Relaxed structures: CaCo2P2

Films of CaCo2P2 with (100) faces were cut to different thicknesses. Each has the bulk's composition, and bare surfaces. Indices refer to the conventional cell of the ordered crystal (P4/nmm). The in-plane lattice was held at the bulk's, and all atoms relaxed.

CaCo2P2 (P4/nmm), relaxed in PBEsol:
{"group": "P4/nmm", "origin": 2, "cell": {"a": 3.843, "c": 9.123}, "sites": [["Ca", "2c", 0.25, 0.25, 0.7437], ["Co", "2a", 0.25, 0.75, 0], ["Co", "2c", 0.25, 0.25, 0.3813], ["P", "2b", 0.25, 0.75, 0.5], ["P", "2c", 0.25, 0.25, 0.134]]}

CaCo2P2 (P4/nmm), relaxed in r2SCAN:
{"group": "P4/nmm", "origin": 2, "cell": {"a": 3.872, "c": 9.164}, "sites": [["Ca", "2c", 0.25, 0.25, 0.7437], ["Co", "2a", 0.25, 0.75, 0], ["Co", "2c", 0.25, 0.25, 0.3829], ["P", "2b", 0.25, 0.75, 0.5], ["P", "2c", 0.25, 0.25, 0.1345]]}

The (100) surface of CaCo2P2 (P4/nmm), 3.8 Å film, spin-polarized, relaxed in PBEsol:
10
Lattice="3.8437 0 0 0 9.1222 0 0 0 14.9215" pbc="T T F"
P 0 4.785 6.072
Ca 1.922 2.434 6.2
P 1.922 7.605 6.759
Co 1.922 5.334 6.933
Co 0 8.787 6.888
Co 1.922 0.336 8.034
Co 0 3.788 7.988
P 0 1.517 8.163
Ca 0 6.688 8.721
P 1.922 4.337 8.849

The (100) surface of CaCo2P2 (P4/nmm), 3.8 Å film, spin-polarized, relaxed in r2SCAN (doubtful):
10
Lattice="3.8724 0 0 0 9.164 0 0 0 14.9215" pbc="T T F"
P 0 4.771 6.069
Ca 1.936 2.472 6.159
P 1.936 7.593 6.784
Co 1.936 5.34 6.914
Co 0 8.801 6.913
Co 1.936 0.363 8.009
Co 0 3.824 8.007
P 0 1.571 8.138
Ca 0 6.692 8.763
P 1.936 4.393 8.852

The (100) surface of CaCo2P2 (P4/nmm), 7.7 Å film, relaxed in PBEsol:
20
Lattice="3.8437 0 0 0 9.1222 0 0 0 18.7647" pbc="T T F"
P 0 4.559 6.318
Ca 1.922 2.292 6.407
Co 1.922 5.636 6.423
P 1.922 8.002 6.579
Co 0 8.965 6.87
Co 0 3.521 8.372
P 1.922 4.593 8.36
Ca 0 6.706 8.392
Co 1.922 0.027 8.509
P 0 1.275 8.468
P 1.922 7.847 10.296
Co 0 9.095 10.256
Ca 1.922 2.417 10.372
P 0 4.529 10.405
Co 1.922 5.602 10.392
Co 1.922 0.158 11.894
P 0 1.12 12.185
Co 0 3.486 12.341
P 1.922 4.564 12.446
Ca 0 6.83 12.358

The (100) surface of CaCo2P2 (P4/nmm), 7.7 Å film, relaxed in r2SCAN:
20
Lattice="3.8724 0 0 0 9.164 0 0 0 18.7647" pbc="T T F"
P 0 4.543 6.249
Ca 1.936 2.294 6.36
Co 1.936 5.625 6.406
P 1.936 8.075 6.55
Co 0 9.01 6.871
P 1.936 4.605 8.347
Co 0 3.542 8.367
Ca 0 6.727 8.365
Co 1.936 0.028 8.508
P 0 1.278 8.466
P 1.936 7.885 10.299
Co 0 9.136 10.256
Ca 1.936 2.437 10.4
P 0 4.559 10.418
Co 1.936 5.622 10.398
Co 1.936 0.154 11.893
P 0 1.089 12.215
Co 0 3.539 12.359
Ca 0 6.87 12.405
P 1.936 4.621 12.515

The (100) surface of CaCo2P2 (P4/nmm), 11.5 Å film, relaxed in PBEsol:
30
Lattice="3.8437 0 0 0 9.1222 0 0 0 22.6078" pbc="T T F"
P 0 4.616 6.297
Ca 1.922 2.22 6.395
Co 1.922 5.698 6.363
P 1.922 8.088 6.579
Co 0 9.019 6.921
Co 0 3.5 8.271
P 1.922 4.588 8.267
Ca 0 6.747 8.393
Co 1.922 0.042 8.586
P 0 1.268 8.554
P 0 4.502 10.304
Co 1.922 5.585 10.276
Co 0 0.012 10.391
Ca 1.922 2.41 10.369
P 1.922 7.86 10.376
P 0 1.262 12.232
Ca 0 6.712 12.239
Co 1.922 9.111 12.216
Co 0 3.537 12.332
P 1.922 4.621 12.304
Co 0 9.081 14.021
P 1.922 7.855 14.054
Ca 1.922 2.375 14.214
P 0 4.535 14.341
Co 1.922 5.623 14.337
Co 1.922 0.104 15.687
P 0 1.034 16.028
Co 0 3.424 16.245
Ca 0 6.902 16.213
P 1.922 4.506 16.311

The (100) surface of CaCo2P2 (P4/nmm), 11.5 Å film, relaxed in r2SCAN:
30
Lattice="3.8724 0 0 0 9.164 0 0 0 22.6078" pbc="T T F"
P 0 4.606 6.219
Ca 1.936 2.229 6.334
Co 1.936 5.691 6.323
P 1.936 8.157 6.542
Co 0 9.063 6.903
Co 0 3.526 8.243
P 1.936 4.604 8.233
Ca 0 6.771 8.358
P 0 1.273 8.531
Co 1.936 0.043 8.57
P 0 4.521 10.295
Co 1.936 5.595 10.263
Co 0 0.018 10.384
Ca 1.936 2.422 10.365
P 1.936 7.901 10.365
P 0 1.263 12.243
Ca 0 6.742 12.242
Co 1.936 9.146 12.223
Co 0 3.569 12.345
P 1.936 4.643 12.313
Co 0 9.121 14.038
P 1.936 7.891 14.077
Ca 1.936 2.393 14.25
P 0 4.56 14.375
Co 1.936 5.638 14.365
Co 1.936 0.101 15.705
P 0 1.007 16.066
Co 0 3.473 16.285
Ca 0 6.935 16.274
P 1.936 4.558 16.389

The (100) surface of CaCo2P2 (P4/nmm), 15.4 Å film, relaxed in PBEsol:
40
Lattice="3.8437 0 0 0 9.1222 0 0 0 26.4509" pbc="T T F"
P 0 4.624 6.297
Ca 1.922 2.195 6.398
Co 1.922 5.701 6.359
P 1.922 8.092 6.585
Co 0 9.019 6.927
P 1.922 4.568 8.249
Co 0 3.485 8.251
Ca 0 6.754 8.392
Co 1.922 0.032 8.606
P 0 1.251 8.572
Co 1.922 5.587 10.246
P 0 4.513 10.266
Co 0 0 10.432
Ca 1.922 2.386 10.356
P 1.922 7.867 10.406
Co 0 3.499 12.243
P 1.922 4.582 12.249
P 0 1.245 12.284
Ca 0 6.738 12.254
Co 1.922 9.114 12.29
Co 0 0.008 14.161
Ca 1.922 2.384 14.197
P 0 4.54 14.202
Co 1.922 5.623 14.208
P 1.922 7.877 14.167
Co 1.922 0 16.019
P 0 1.255 16.045
Ca 0 6.736 16.095
Co 0 3.536 16.205
P 1.922 4.609 16.185
Co 0 9.09 17.845
P 1.922 7.871 17.879
Ca 1.922 2.368 18.059
P 0 4.555 18.202
Co 1.922 5.637 18.2
Co 1.922 0.103 19.524
P 0 1.03 19.866
Co 0 3.421 20.092
Ca 0 6.927 20.053
P 1.922 4.498 20.153

The (100) surface of CaCo2P2 (P4/nmm), 15.4 Å film, relaxed in r2SCAN:
40
Lattice="3.8724 0 0 0 9.164 0 0 0 26.4509" pbc="T T F"
P 0 4.611 6.207
Ca 1.936 2.204 6.322
Co 1.936 5.692 6.304
P 1.936 8.156 6.535
Co 0 9.06 6.893
Co 0 3.511 8.208
P 1.936 4.581 8.201
Ca 0 6.777 8.342
P 0 1.256 8.534
Co 1.936 0.032 8.573
P 0 4.532 10.243
Co 1.936 5.594 10.216
Ca 1.936 2.396 10.334
Co 0 0.003 10.411
P 1.936 7.906 10.379
Co 0 3.528 12.235
P 1.936 4.601 12.243
Ca 0 6.769 12.244
P 0 1.251 12.275
Co 1.936 9.153 12.284
Co 0 0.011 14.167
Ca 1.936 2.395 14.207
P 0 4.563 14.208
Co 1.936 5.636 14.216
P 1.936 7.913 14.176
Co 1.936 9.161 16.04
P 0 1.258 16.072
Ca 0 6.768 16.117
Co 0 3.57 16.234
P 1.936 4.632 16.208
P 1.936 7.908 17.917
Co 0 9.132 17.877
Ca 1.936 2.387 18.109
Co 1.936 5.653 18.242
P 0 4.583 18.25
Co 1.936 0.103 19.558
P 0 1.008 19.916
Co 0 3.472 20.147
Ca 0 6.96 20.128
P 1.936 4.553 20.244
